Computed properties of Hf3RhCu2 (P4/mmm)

The starting structure is a calculated one from the Alexandria database (agm003437248).

Method
Our DFT code relaxed the cell in r2SCAN, with our DFT code's soft PAW datasets, plane waves to 500 eV, Gaussian smearing of 0.1 eV. A copy was also relaxed with the hybrid HSE06 (our DFT code).

Computing times, on virtual CPUs of a shared AMD EPYC server
Method | k-points | One run
r2SCAN (our DFT code) | 12×12×4 | 56 s on 1 CPU
r2SCAN+SOC (our DFT code) | 12×12×4 | 78 s on 2 CPUs
TM (VASP) | 12×12×4 | not given
HSE06 (our DFT code) | 10×10×3 | 48 s on 6 CPUs
One run is the wall time to compute the 6-atom cell from scratch, at fixed geometry with those k-points, plus any analysis of its bands, orbitals and charges, which differs between methods.

The plasma energy is the unscreened one, from the bands' slopes on the Fermi surface, which was sampled on a fine grid of its own, and not on the k-mesh. It is not the plasmon's energy, which is shifted by transitions between bands. Among metals that have been measured, Drude fits to optical data mostly come within 10% of such values for simple and noble metals. They are up to about 40% lower for transition metals and their compounds, and lower still for strongly correlated ones. The mean over directions is a root mean square. Spin-orbit coupling can matter with Hf: in tests on metals with 5d elements, it lowered the plasma energy by 5% typically and 17% at most. The product ρλ of resistivity and mean free path follows from the Fermi surface alone, which was sampled on a fine grid of its own, and not on the k-mesh. It assumes one mean free path λ for all electrons, and gives neither ρ nor λ by itself. The smaller it is, the less resistivity a thin film's or wire's surfaces add. As a guide to real films it is rough: among metals that have been measured, fits to resistivity against thickness match it for some, and are larger for most, at times tenfold. The mean over directions is a harmonic one. Spin-orbit coupling can matter with Hf: in tests on W and Pt, it raised ρλ by 10 to 25%. HSE06 tends to make a metal's bands too wide and its moments too large, so a GGA is often nearer to measurement.

Structure
The crystal is tetragonal, P4/mmm (No. 123), with a = 3.271 Å, c = 9.461 Å. Its sites are Cu 2h (1/2, 1/2, 0.164); Rh 1d (1/2, 1/2, 1/2); Hf 1a (0, 0, 0), 2g (0, 0, 0.332).

Stability
At 0 K, PBEsol in our DFT code finds an imaginary vibration in a supercell of 192 atoms, which may only come from too few k-points.

Properties
Property | r2SCAN | HSE06
Formation energy (eV/atom) | −0.359 | −0.359
Volume per atom (Å³) | 16.87 | 17.12
Drude plasma energy (mean over directions), in eV | 4.19 | n/a
Resistivity times mean free path, ρλ (mean over directions), in 10⁻¹⁶ Ω m² | 9.4 | n/a

It has no band gap in r2SCAN. It has none in HSE06 either.